Relaxed structures: AlGaF6

One point defect at a time was put into AlGaF6: F interstitial; Ga interstitial. The perfect cell has 32 atoms. Its lattice was held, and the atoms relaxed.

AlGaF6 (R-3), relaxed in PBE (VASP):
{"group": "R-3", "cell": {"a": 5.067, "c": 12.949}, "sites": [["Al", "3b", 0, 0, 0.5], ["F", "18f", 0.0089, 0.4151, 0.248], ["Ga", "3a", 0, 0, 0]]}

A neutral F interstitial in AlGaF6 (R-3), 32-atom cell, spin-polarized, relaxed in PBE (VASP):
33
Lattice="-5.0674 -2.9257 4.3163 5.0674 -2.9257 4.3163 0 5.8514 4.3163" pbc="T T T"
F -1.042 -1.97 3.073
F 2.253 -0.056 3.135
F -0.288 -0.058 3.168
F -0.97 1.969 3.224
Ga -2.495 1.405 4.249
F 3.508 -3.372 5.264
F -1.486 -3.332 5.32
F 1.044 1.061 5.345
F 0.467 -1.489 5.37
F -4.611 -1.431 5.369
F -1.476 0.305 5.444
F 3.64 0.309 5.382
F -2.098 2.907 5.362
F 1.121 4.68 5.366
Al 0.045 -0.045 6.404
F -1.004 -4.743 7.446
F 2.131 -3.009 7.447
F 1.524 -0.382 7.426
F -3.552 -0.342 7.443
F 4.706 1.452 7.429
F -0.938 -1.126 7.494
F -0.361 1.369 7.475
F -3.486 3.271 7.509
F 1.585 3.271 7.489
Ga -2.487 -1.483 8.568
Ga -5.03 2.907 8.597
Ga 0.073 2.855 8.586
F 1.025 -1.84 9.629
F -2.051 0.007 9.682
F 1.071 1.7 9.705
Al 0.058 -2.904 10.714
Al -2.474 1.435 10.728
Al 2.547 1.411 10.708

A neutral Ga interstitial in AlGaF6 (R-3), 32-atom cell, spin-polarized, relaxed in PBE (VASP):
{"group": "R3", "cell": {"a": 10.135, "c": 12.949}, "sites": [["Al", "3a", 0, 0, 0.0007], ["Al", "9b", 0.0124, 0.5102, 0.0009], ["F", "9b", 0.0016, 0.7043, 0.2531], ["F", "9b", 0.0087, 0.1933, 0.2543], ["F", "9b", 0.0287, 0.863, 0.4167], ["F", "9b", 0.0307, 0.1621, 0.9185], ["F", "9b", 0.0402, 0.3615, 0.4159], ["F", "9b", 0.1093, 0.67, 0.415], ["F", "9b", 0.1575, 0.1301, 0.0801], ["F", "9b", 0.1778, 0.0433, 0.5898], ["Ga", "3a", 0, 0, 0.5024], ["Ga", "3a", 0, 0, 0.7519], ["Ga", "9b", 0.1683, 0.3459, 0.8354]]}
